Relaxed structures: SnSi5C6

In SnSi5C6, every Sn atom was replaced by Ge, Zr or Hf. Each began in the structure of SnSi5C6, and the atoms and the lattice relaxed within its symmetry.

ZrSi5C6 (P3m1), unstable to distortion according to a learned potential, relaxed in PBEsol (VASP):
{"group": "P3m1", "cell": {"a": 3.14, "c": 15.76}, "sites": [["C", "1a", 0, 0, 0.1446], ["C", "1a", 0, 0, 0.6214], ["C", "1b", "1/3", "2/3", 0.3029], ["C", "1b", "1/3", "2/3", 0.9378], ["C", "1c", "2/3", "1/3", 0.4617], ["C", "1c", "2/3", "1/3", 0.7803], ["Si", "1a", 0, 0, 0.5006], ["Si", "1b", "1/3", "2/3", 0.1817], ["Si", "1b", "1/3", "2/3", 0.8191], ["Si", "1c", "2/3", "1/3", 0.3411], ["Si", "1c", "2/3", "1/3", 0.6598], ["Zr", "1a", 0, 0, 0.0029]]}
